Relaxed structures: Ag2Cu3

In Ag2Cu3, one Ag atom in 16 (13-fold site) was replaced by Mg, Zn or Cd. All runs used one cell of 40 atoms, in which the atoms and the lattice relaxed.

Ag2Cu3 (P4/nmm), relaxed in BEEF-vdW (VASP):
{"group": "P4/nmm", "origin": 2, "cell": {"a": 2.973, "c": 16.806}, "sites": [["Ag", "2c", 0.25, 0.25, 0.4378], ["Ag", "2c", 0.25, 0.25, 0.6869], ["Cu", "2c", 0.25, 0.25, 0.0414], ["Cu", "2c", 0.25, 0.25, 0.2074], ["Cu", "2c", 0.25, 0.25, 0.8756]]}

Ag2Cu3 (P4/nmm), relaxed in r2SCAN+rVV10 (our DFT code):
{"group": "P4/nmm", "origin": 2, "cell": {"a": 2.877, "c": 16.399}, "sites": [["Ag", "2c", 0.25, 0.25, 0.4379], ["Ag", "2c", 0.25, 0.25, 0.6866], ["Cu", "2c", 0.25, 0.25, 0.0416], ["Cu", "2c", 0.25, 0.25, 0.2081], ["Cu", "2c", 0.25, 0.25, 0.8751]]}

Mg substituting for Ag (13-fold site) in Ag2Cu3 (P4/nmm), 1 in 16, relaxed in r2SCAN (our DFT code):
{"group": "I4mm", "cell": {"a": 5.806, "c": 32.792}, "sites": [["Ag", "2a", 0, 0, 0.2187], ["Ag", "2a", 0, 0, 0.7183], ["Ag", "2a", 0, 0, 0.8434], ["Ag", "4b", 0, 0.5, 0.2187], ["Ag", "4b", 0, 0.5, 0.3439], ["Ag", "8c", 0.2499, 0.2499, 0.1562], ["Ag", "8c", 0.2499, 0.2499, 0.281], ["Cu", "2a", 0, 0, 0.0205], ["Cu", "2a", 0, 0, 0.1036], ["Cu", "2a", 0, 0, 0.437], ["Cu", "2a", 0, 0, 0.5211], ["Cu", "2a", 0, 0, 0.6035], ["Cu", "2a", 0, 0, 0.9389], ["Cu", "4b", 0, 0.5, 0.0208], ["Cu", "4b", 0, 0.5, 0.1036], ["Cu", "4b", 0, 0.5, 0.4379], ["Cu", "8c", 0.2481, 0.2481, 0.8967], ["Cu", "8c", 0.2483, 0.2483, 0.4794], ["Cu", "8c", 0.2495, 0.2495, 0.0622], ["Mg", "2a", 0, 0, 0.3432]]}

Mg substituting for Ag (13-fold site) in Ag2Cu3 (P4/nmm), 1 in 16, relaxed in PBEsol (our DFT code):
{"group": "I4mm", "cell": {"a": 5.735, "c": 32.855}, "sites": [["Ag", "2a", 0, 0, 0.219], ["Ag", "2a", 0, 0, 0.7185], ["Ag", "2a", 0, 0, 0.8422], ["Ag", "4b", 0, 0.5, 0.219], ["Ag", "4b", 0, 0.5, 0.3427], ["Ag", "8c", 0.2498, 0.2498, 0.7805], ["Ag", "8c", 0.2499, 0.2499, 0.1573], ["Cu", "2a", 0, 0, 0.0205], ["Cu", "2a", 0, 0, 0.105], ["Cu", "2a", 0, 0, 0.4362], ["Cu", "2a", 0, 0, 0.5216], ["Cu", "2a", 0, 0, 0.6047], ["Cu", "2a", 0, 0, 0.9386], ["Cu", "4b", 0, 0.5, 0.0211], ["Cu", "4b", 0, 0.5, 0.105], ["Cu", "4b", 0, 0.5, 0.4373], ["Cu", "8c", 0.2473, 0.2473, 0.8955], ["Cu", "8c", 0.2476, 0.2476, 0.4792], ["Cu", "8c", 0.2491, 0.2491, 0.063], ["Mg", "2a", 0, 0, 0.3417]]}

Mg substituting for Ag (13-fold site) in Ag2Cu3 (P4/nmm), 1 in 16, relaxed in BEEF-vdW (VASP):
{"group": "I4mm", "cell": {"a": 5.957, "c": 33.497}, "sites": [["Ag", "2a", 0, 0, 0.2188], ["Ag", "2a", 0, 0, 0.7185], ["Ag", "2a", 0, 0, 0.8437], ["Ag", "4b", 0, 0.5, 0.2188], ["Ag", "4b", 0, 0.5, 0.3437], ["Ag", "8c", 0.2498, 0.2498, 0.2812], ["Ag", "8c", 0.2498, 0.2498, 0.1564], ["Cu", "2a", 0, 0, 0.0206], ["Cu", "2a", 0, 0, 0.1036], ["Cu", "2a", 0, 0, 0.4375], ["Cu", "2a", 0, 0, 0.5208], ["Cu", "2a", 0, 0, 0.6036], ["Cu", "2a", 0, 0, 0.9383], ["Cu", "4b", 0, 0.5, 0.0207], ["Cu", "4b", 0, 0.5, 0.1037], ["Cu", "4b", 0, 0.5, 0.4379], ["Cu", "8c", 0.2493, 0.2493, 0.4793], ["Cu", "8c", 0.2498, 0.2498, 0.0622], ["Cu", "8c", 0.2498, 0.2498, 0.3965], ["Mg", "2a", 0, 0, 0.3428]]}

Mg substituting for Ag (13-fold site) in Ag2Cu3 (P4/nmm), 1 in 16, relaxed in r2SCAN+rVV10 (our DFT code):
{"group": "I4mm", "cell": {"a": 5.77, "c": 32.666}, "sites": [["Ag", "2a", 0, 0, 0.2188], ["Ag", "2a", 0, 0, 0.7184], ["Ag", "2a", 0, 0, 0.8431], ["Ag", "4b", 0, 0.5, 0.2188], ["Ag", "4b", 0, 0.5, 0.3435], ["Ag", "8c", 0.2498, 0.2498, 0.1566], ["Ag", "8c", 0.25, 0.25, 0.7809], ["Cu", "2a", 0, 0, 0.0206], ["Cu", "2a", 0, 0, 0.104], ["Cu", "2a", 0, 0, 0.4369], ["Cu", "2a", 0, 0, 0.5211], ["Cu", "2a", 0, 0, 0.6039], ["Cu", "2a", 0, 0, 0.9386], ["Cu", "4b", 0, 0.5, 0.0209], ["Cu", "4b", 0, 0.5, 0.1041], ["Cu", "4b", 0, 0.5, 0.4377], ["Cu", "8c", 0.2484, 0.2484, 0.8963], ["Cu", "8c", 0.2486, 0.2486, 0.4793], ["Cu", "8c", 0.2497, 0.2497, 0.0625], ["Mg", "2a", 0, 0, 0.3427]]}

Zn substituting for Ag (13-fold site) in Ag2Cu3 (P4/nmm), 1 in 16, relaxed in r2SCAN (our DFT code):
{"group": "I4mm", "cell": {"a": 5.79, "c": 32.725}, "sites": [["Ag", "2a", 0, 0, 0.2192], ["Ag", "2a", 0, 0, 0.7198], ["Ag", "2a", 0, 0, 0.8455], ["Ag", "4b", 0, 0.5, 0.2197], ["Ag", "4b", 0, 0.5, 0.3435], ["Ag", "8c", 0.2484, 0.2484, 0.2823], ["Ag", "8c", 0.2499, 0.2499, 0.1568], ["Cu", "2a", 0, 0, 0.0216], ["Cu", "2a", 0, 0, 0.1036], ["Cu", "2a", 0, 0, 0.44], ["Cu", "2a", 0, 0, 0.5194], ["Cu", "2a", 0, 0, 0.6042], ["Cu", "2a", 0, 0, 0.934], ["Cu", "4b", 0, 0.5, 0.0204], ["Cu", "4b", 0, 0.5, 0.1039], ["Cu", "4b", 0, 0.5, 0.437], ["Cu", "8c", 0.2383, 0.2383, 0.3952], ["Cu", "8c", 0.2444, 0.2444, 0.9787], ["Cu", "8c", 0.2479, 0.2479, 0.5622], ["Zn", "2a", 0, 0, 0.343]]}

Zn substituting for Ag (13-fold site) in Ag2Cu3 (P4/nmm), 1 in 16, relaxed in PBEsol (our DFT code):
{"group": "I4mm", "cell": {"a": 5.698, "c": 33.028}, "sites": [["Ag", "2a", 0, 0, 0.2198], ["Ag", "2a", 0, 0, 0.7199], ["Ag", "2a", 0, 0, 0.8446], ["Ag", "4b", 0, 0.5, 0.2201], ["Ag", "4b", 0, 0.5, 0.3423], ["Ag", "8c", 0.2492, 0.2492, 0.2818], ["Ag", "8c", 0.2494, 0.2494, 0.1582], ["Cu", "2a", 0, 0, 0.0228], ["Cu", "2a", 0, 0, 0.1047], ["Cu", "2a", 0, 0, 0.4399], ["Cu", "2a", 0, 0, 0.5189], ["Cu", "2a", 0, 0, 0.6062], ["Cu", "2a", 0, 0, 0.9324], ["Cu", "4b", 0, 0.5, 0.0207], ["Cu", "4b", 0, 0.5, 0.1054], ["Cu", "4b", 0, 0.5, 0.4362], ["Cu", "8c", 0.2365, 0.2365, 0.3938], ["Cu", "8c", 0.2419, 0.2419, 0.9784], ["Cu", "8c", 0.246, 0.246, 0.563], ["Zn", "2a", 0, 0, 0.3407]]}

Zn substituting for Ag (13-fold site) in Ag2Cu3 (P4/nmm), 1 in 16, relaxed in BEEF-vdW (VASP):
{"group": "I4mm", "cell": {"a": 5.947, "c": 33.417}, "sites": [["Ag", "2a", 0, 0, 0.2192], ["Ag", "2a", 0, 0, 0.7197], ["Ag", "2a", 0, 0, 0.8455], ["Ag", "4b", 0, 0.5, 0.2197], ["Ag", "4b", 0, 0.5, 0.3434], ["Ag", "8c", 0.2488, 0.2488, 0.2823], ["Ag", "8c", 0.2498, 0.2498, 0.1569], ["Cu", "2a", 0, 0, 0.0217], ["Cu", "2a", 0, 0, 0.1036], ["Cu", "2a", 0, 0, 0.4403], ["Cu", "2a", 0, 0, 0.5194], ["Cu", "2a", 0, 0, 0.6042], ["Cu", "2a", 0, 0, 0.9339], ["Cu", "4b", 0, 0.5, 0.0204], ["Cu", "4b", 0, 0.5, 0.1039], ["Cu", "4b", 0, 0.5, 0.437], ["Cu", "8c", 0.2377, 0.2377, 0.3952], ["Cu", "8c", 0.244, 0.244, 0.9787], ["Cu", "8c", 0.248, 0.248, 0.5622], ["Zn", "2a", 0, 0, 0.3427]]}

Zn substituting for Ag (13-fold site) in Ag2Cu3 (P4/nmm), 1 in 16, relaxed in r2SCAN+rVV10 (our DFT code):
{"group": "I4mm", "cell": {"a": 5.745, "c": 32.688}, "sites": [["Ag", "2a", 0, 0, 0.2193], ["Ag", "2a", 0, 0, 0.7199], ["Ag", "2a", 0, 0, 0.8451], ["Ag", "4b", 0, 0.5, 0.2198], ["Ag", "4b", 0, 0.5, 0.3431], ["Ag", "8c", 0.2486, 0.2486, 0.2821], ["Ag", "8c", 0.2498, 0.2498, 0.1573], ["Cu", "2a", 0, 0, 0.0218], ["Cu", "2a", 0, 0, 0.104], ["Cu", "2a", 0, 0, 0.4398], ["Cu", "2a", 0, 0, 0.5194], ["Cu", "2a", 0, 0, 0.6047], ["Cu", "2a", 0, 0, 0.9337], ["Cu", "4b", 0, 0.5, 0.0205], ["Cu", "4b", 0, 0.5, 0.1044], ["Cu", "4b", 0, 0.5, 0.4367], ["Cu", "8c", 0.2381, 0.2381, 0.3947], ["Cu", "8c", 0.2441, 0.2441, 0.9786], ["Cu", "8c", 0.2477, 0.2477, 0.5625], ["Zn", "2a", 0, 0, 0.3424]]}

Cd substituting for Ag (13-fold site) in Ag2Cu3 (P4/nmm), 1 in 16, relaxed in r2SCAN (our DFT code):
{"group": "I4mm", "cell": {"a": 5.817, "c": 32.778}, "sites": [["Ag", "2a", 0, 0, 0.2182], ["Ag", "2a", 0, 0, 0.7181], ["Ag", "2a", 0, 0, 0.8434], ["Ag", "4b", 0, 0.5, 0.2183], ["Ag", "4b", 0, 0.5, 0.3438], ["Ag", "8c", 0.2491, 0.2491, 0.7804], ["Ag", "8c", 0.2499, 0.2499, 0.1559], ["Cd", "2a", 0, 0, 0.3434], ["Cu", "2a", 0, 0, 0.0207], ["Cu", "2a", 0, 0, 0.1035], ["Cu", "2a", 0, 0, 0.4378], ["Cu", "2a", 0, 0, 0.5211], ["Cu", "2a", 0, 0, 0.6034], ["Cu", "2a", 0, 0, 0.939], ["Cu", "4b", 0, 0.5, 0.0209], ["Cu", "4b", 0, 0.5, 0.1035], ["Cu", "4b", 0, 0.5, 0.4383], ["Cu", "8c", 0.2471, 0.2471, 0.8971], ["Cu", "8c", 0.2488, 0.2488, 0.4796], ["Cu", "8c", 0.2497, 0.2497, 0.0623]]}

Cd substituting for Ag (13-fold site) in Ag2Cu3 (P4/nmm), 1 in 16, relaxed in PBEsol (our DFT code):
{"group": "I4mm", "cell": {"a": 5.759, "c": 32.664}, "sites": [["Ag", "2a", 0, 0, 0.2186], ["Ag", "2a", 0, 0, 0.7184], ["Ag", "2a", 0, 0, 0.8422], ["Ag", "4b", 0, 0.5, 0.2186], ["Ag", "4b", 0, 0.5, 0.3427], ["Ag", "8c", 0.2491, 0.2491, 0.78], ["Ag", "8c", 0.25, 0.25, 0.157], ["Cd", "2a", 0, 0, 0.3423], ["Cu", "2a", 0, 0, 0.0208], ["Cu", "2a", 0, 0, 0.1048], ["Cu", "2a", 0, 0, 0.437], ["Cu", "2a", 0, 0, 0.5215], ["Cu", "2a", 0, 0, 0.6047], ["Cu", "2a", 0, 0, 0.9385], ["Cu", "4b", 0, 0.5, 0.0212], ["Cu", "4b", 0, 0.5, 0.1048], ["Cu", "4b", 0, 0.5, 0.4376], ["Cu", "8c", 0.2467, 0.2467, 0.8959], ["Cu", "8c", 0.2484, 0.2484, 0.4794], ["Cu", "8c", 0.2495, 0.2495, 0.063]]}

Cd substituting for Ag (13-fold site) in Ag2Cu3 (P4/nmm), 1 in 16, relaxed in BEEF-vdW (VASP):
{"group": "I4mm", "cell": {"a": 5.969, "c": 33.524}, "sites": [["Ag", "2a", 0, 0, 0.2182], ["Ag", "2a", 0, 0, 0.718], ["Ag", "2a", 0, 0, 0.8432], ["Ag", "4b", 0, 0.5, 0.2182], ["Ag", "4b", 0, 0.5, 0.3437], ["Ag", "8c", 0.2489, 0.2489, 0.7803], ["Ag", "8c", 0.2499, 0.2499, 0.156], ["Cd", "2a", 0, 0, 0.3434], ["Cu", "2a", 0, 0, 0.0206], ["Cu", "2a", 0, 0, 0.1035], ["Cu", "2a", 0, 0, 0.4377], ["Cu", "2a", 0, 0, 0.5212], ["Cu", "2a", 0, 0, 0.6034], ["Cu", "2a", 0, 0, 0.9393], ["Cu", "4b", 0, 0.5, 0.021], ["Cu", "4b", 0, 0.5, 0.1035], ["Cu", "4b", 0, 0.5, 0.4384], ["Cu", "8c", 0.2464, 0.2464, 0.8972], ["Cu", "8c", 0.2485, 0.2485, 0.4797], ["Cu", "8c", 0.2495, 0.2495, 0.0622]]}

Cd substituting for Ag (13-fold site) in Ag2Cu3 (P4/nmm), 1 in 16, relaxed in r2SCAN+rVV10 (our DFT code):
{"group": "I4mm", "cell": {"a": 5.779, "c": 32.655}, "sites": [["Ag", "2a", 0, 0, 0.2183], ["Ag", "2a", 0, 0, 0.7182], ["Ag", "2a", 0, 0, 0.843], ["Ag", "4b", 0, 0.5, 0.2184], ["Ag", "4b", 0, 0.5, 0.3434], ["Ag", "8c", 0.2491, 0.2491, 0.7803], ["Ag", "8c", 0.25, 0.25, 0.1563], ["Cd", "2a", 0, 0, 0.343], ["Cu", "2a", 0, 0, 0.0208], ["Cu", "2a", 0, 0, 0.104], ["Cu", "2a", 0, 0, 0.4375], ["Cu", "2a", 0, 0, 0.5212], ["Cu", "2a", 0, 0, 0.6039], ["Cu", "2a", 0, 0, 0.9387], ["Cu", "4b", 0, 0.5, 0.021], ["Cu", "4b", 0, 0.5, 0.104], ["Cu", "4b", 0, 0.5, 0.4381], ["Cu", "8c", 0.2472, 0.2472, 0.8967], ["Cu", "8c", 0.2489, 0.2489, 0.4796], ["Cu", "8c", 0.2497, 0.2497, 0.0625]]}
